Crystal record: ZrAuIn (P63/mmc)

ZrAuIn was derived from ZrAuIn (F-43m) by relaxing it anew from a structure of space group P63/mmc.

How was it computed?
VASP relaxed the cell in r2SCAN, with PBE PAW potentials (Zr_sv, In_d, Au), a 450 eV cutoff, Gaussian smearing of 0.1 eV. That geometry also served for the hybrid HSE06 (VASP). A copy was also relaxed with PBEsol (Quantum ESPRESSO) and the machine-learned potential PET-OMAD-S.

Computing times, on virtual CPUs of a shared Intel Xeon server
Method | k-points | One run
r2SCAN (VASP) | 8×8×6 | not given
r2SCAN (GPAW) | 8×8×6 | 1.9 min on 6 CPUs
PBEsol (Quantum ESPRESSO) | 8×8×6 | not given
rSCAN (VASP) | 8×8×6 | not given
mTASK (VASP) | 8×8×6 | not given
HSE12s (VASP) | 5×5×3 | not given
HSE06 (VASP) | 8×8×6 | not given
PET-OMAD-S | n/a | under 1 s on 1 CPU
One run is the wall time to compute the 6-atom cell from scratch, at fixed geometry with those k-points, plus any analysis of its bands, orbitals and charges, which differs between methods. HSE06 (VASP) takes its exact exchange from every second k-point along each axis.

HSE06 tends to make a metal's bands too wide and its moments too large, so a GGA is often nearer to measurement. The density of states is a broadened average over interpolated bands, and can be 20% or more from the value at the Fermi level itself.

Where are the atoms?
The crystal is hexagonal (P63/mmc). Its primitive cell in fractional coordinates:
a, b, c = 4.819, 4.819, 6.106 Å; α, β, γ = 90°, 90°, 120°
Zr 0.3333 0.6667 0.25
Zr 0.6667 0.3333 0.75
In 0 0 0
In 0 0 0.5
Au 0.3333 0.6667 0.75
Au 0.6667 0.3333 0.25

What is known of its stability?
At 0 K, PET-OMAD-S finds a vibration that is very soft or unstable. In r2SCAN another structure, of space group F-43m, lies 118 meV/atom lower.

What does the calculation predict?
Formation energy (eV/atom): r2SCAN gives −0.505, PBEsol gives −0.478, PET-OMAD-S gives −0.487
Volume per atom (Å³): r2SCAN gives 20.47, PBEsol gives 19.96, PET-OMAD-S gives 19.87
Bulk modulus (GPa): PET-OMAD-S gives 117
Density of states at E_F (states/eV per atom): r2SCAN gives 0.33, HSE06 gives 0.25, PBEsol gives 0.37

It has no band gap in r2SCAN. It has none in HSE06 either.